Crystal record: Cs2RbMnO3 (P212121)

The starting structure is that of Cs3BiO3 (P213), with Bi replaced by Mn, and the Cs on one of its sites replaced by Rb.

VASP relaxed the atoms and the lattice in PBE+U, with PBE PAW potentials (O, Mn_pv, Rb_sv, Cs_sv), a 520 eV cutoff, Gaussian smearing of 0.05 eV, U = 3.9 eV on Mn d and 3×3×3 k-points along the computed cell's own vectors. r2SCAN was run once at that geometry, with no U, from the same starting spins. The spins are collinear and spin–orbit coupling is left out, so no moment has an orbital part. An atom's moment is the part within a sphere round it, so the atoms' moments needn't add up to the cell's. In a test, such moments on V to Ni lay typically 0.2 to 0.4 μB from measured ordered moments. In a test, a search of spin orders like the one below ended with antiparallel spins for three in four known antiferromagnets, and with parallel ones for seven in eight ferromagnets.

Computing times, on virtual CPUs of a shared Intel Xeon server
Method | k-points | Work | Runs | Total CPU time
PBE+U (VASP) | 3×3×3 | 1 cell of 28 atoms, relaxed | 28 | 21 h
r2SCAN (VASP) | 3×3×3 | 1 cell of 28 atoms, fixed geometry | 1 | 1.7 h
A total includes any relaxation, mostly from another method's geometry, and further runs for band edges, spin states, other properties or references, whose cells and meshes can differ.

A machine-learned potential finds that the relaxed structure, once disturbed, distorts and gains about 18 meV per atom or more. The PBE+U formation energy is against the pure elements, each relaxed by the same method but with no U on Mn. It includes the fitted corrections of Wang et al. (2021) that the Materials Project uses: −0.687 eV for each O and −1.668 eV for each Mn. In a test on known compounds, such values lay typically 0.05 eV per atom from measured enthalpies, and over 0.18 in one case of ten. It doesn't show whether the crystal is stable against other compounds.

The crystal is orthorhombic (P212121). Its 28-atom cell in POSCAR format:
Cs2RbMnO3
1.0
8.5302 0.0002 0
-0.0002 9.9821 0
0 0 8.8216
O Mn Rb Cs
12 4 4 8
Direct
0.5926 0.2259 0.6003
0.0926 0.2741 0.3997
0.4074 0.7259 0.8997
0.294 0.2825 0.0639
0.206 0.7175 0.5639
0.7386 0.5372 0.2481
0.706 0.7825 0.4361
0.794 0.2175 0.9361
0.2386 0.9628 0.7519
0.9074 0.7741 0.1003
0.7614 0.4628 0.7481
0.2614 0.0372 0.2519
0.7779 0.7175 0.2543
0.7221 0.2825 0.7543
0.2779 0.7825 0.7457
0.2221 0.2175 0.2457
0.0206 0.0207 0.9921
0.4794 0.9793 0.4921
0.5206 0.4793 0.0079
0.9794 0.5207 0.5079
0.9873 0.4655 0.009
0.5127 0.5345 0.509
0.2551 0.2485 0.7044
0.2449 0.7515 0.2044
0.7551 0.2515 0.2956
0.7449 0.7485 0.7956
0.4873 0.0345 0.991
0.0127 0.9655 0.491

Spin moments in μB, in the same order of atoms:
PBE+U: −0.01 0.01 0.01 0.00 0.00 −0.03 0.00 0.00 0.03 −0.01 −0.03 0.03 3.71 3.71 −3.71 −3.71 0.00 0.00 0.00 0.00 0.00 0.00 0.00 0.00 0.00 0.00 0.00 0.00
r2SCAN: 0.04 −0.04 −0.04 −0.06 −0.06 0.03 0.06 0.06 −0.03 0.04 0.03 −0.03 3.49 3.49 −3.49 −3.49 0.00 0.00 0.00 0.00 0.00 0.00 0.00 0.00 0.00 0.00 0.00 0.00

Property | Method and value
Net spin moment of the 28-atom cell | PBE+U gives 0.00 μB, r2SCAN gives 0.00 μB
Formation energy | PBE+U gives −1.609 eV/atom
Volume | PBE+U gives 26.83 Å³ per atom

In PBE+U the state given has antiparallel spins that cancel, and a gap at the computed k-points. Its spins started with sizes of 5 μB on Mn. The crystal was first relaxed from a start with parallel spins, and two other patterns of signs were then tried at that geometry. The lower lay 172 meV per atom of Mn below the first state, so it was relaxed in its turn and is the one given. The first had parallel spins, with a net moment of 16.00 μB for this cell. An order that wasn't tried may lie lower. The relaxation kept the symmetry of the atoms and their starting spins. Any distortions of under 0.02 Å were then averaged out. The crystal started in the space group P213 and ended in P212121. That change may belong to this one state at 0 K, and need not be seen in a sample.